Relaxed structures: ZrSn3S4Se4

In ZrSn3S4Se4, every Sn atom was replaced by Ti, Hf or W. Each began in the structure of ZrSn3S4Se4, and the atoms and the lattice relaxed within its symmetry.

ZrSn3S4Se4 (P3m1), relaxed in rev-vdW-DF2 (VASP):
{"group": "P3m1", "cell": {"a": 3.75, "c": 24.108}, "sites": [["S", "1a", 0, 0, 0.3792], ["S", "1a", 0, 0, 0.87], ["S", "1b", "1/3", "2/3", 0.5007], ["S", "1b", "1/3", "2/3", 0.7519], ["Se", "1b", "1/3", "2/3", 0.2547], ["Se", "1b", "1/3", "2/3", 0.9986], ["Se", "1c", "2/3", "1/3", 0.1219], ["Se", "1c", "2/3", "1/3", 0.6233], ["Sn", "1a", 0, 0, 0.6907], ["Sn", "1c", "2/3", "1/3", 0.4398], ["Sn", "1c", "2/3", "1/3", 0.9309], ["Zr", "1a", 0, 0, 0.1882]]}

ZrHf3S4Se4 (P3m1), relaxed in rev-vdW-DF2 (VASP):
{"group": "P3m1", "cell": {"a": 3.682, "c": 24.312}, "sites": [["Hf", "1a", 0, 0, 0.6912], ["Hf", "1c", "2/3", "1/3", 0.4401], ["Hf", "1c", "2/3", "1/3", 0.9292], ["S", "1a", 0, 0, 0.3817], ["S", "1a", 0, 0, 0.872], ["S", "1b", "1/3", "2/3", 0.4986], ["S", "1b", "1/3", "2/3", 0.7486], ["Se", "1b", "1/3", "2/3", 0.2565], ["Se", "1b", "1/3", "2/3", 0.9963], ["Se", "1c", "2/3", "1/3", 0.1223], ["Se", "1c", "2/3", "1/3", 0.6243], ["Zr", "1a", 0, 0, 0.1893]]}

ZrTi3S4Se4 (P3m1), held on the lattice of ZrSn3S4Se4, relaxed in rev-vdW-DF2 (VASP):
{"group": "P3m1", "cell": {"a": 3.75, "c": 24.132}, "sites": [["S", "1a", 0, 0, 0.391], ["S", "1a", 0, 0, 0.875], ["S", "1b", "1/3", "2/3", 0.4963], ["S", "1b", "1/3", "2/3", 0.7418], ["Se", "1b", "1/3", "2/3", 0.2563], ["Se", "1b", "1/3", "2/3", 0.9879], ["Se", "1c", "2/3", "1/3", 0.123], ["Se", "1c", "2/3", "1/3", 0.629], ["Ti", "1a", 0, 0, 0.6921], ["Ti", "1c", "2/3", "1/3", 0.4436], ["Ti", "1c", "2/3", "1/3", 0.9245], ["Zr", "1a", 0, 0, 0.1896]]}
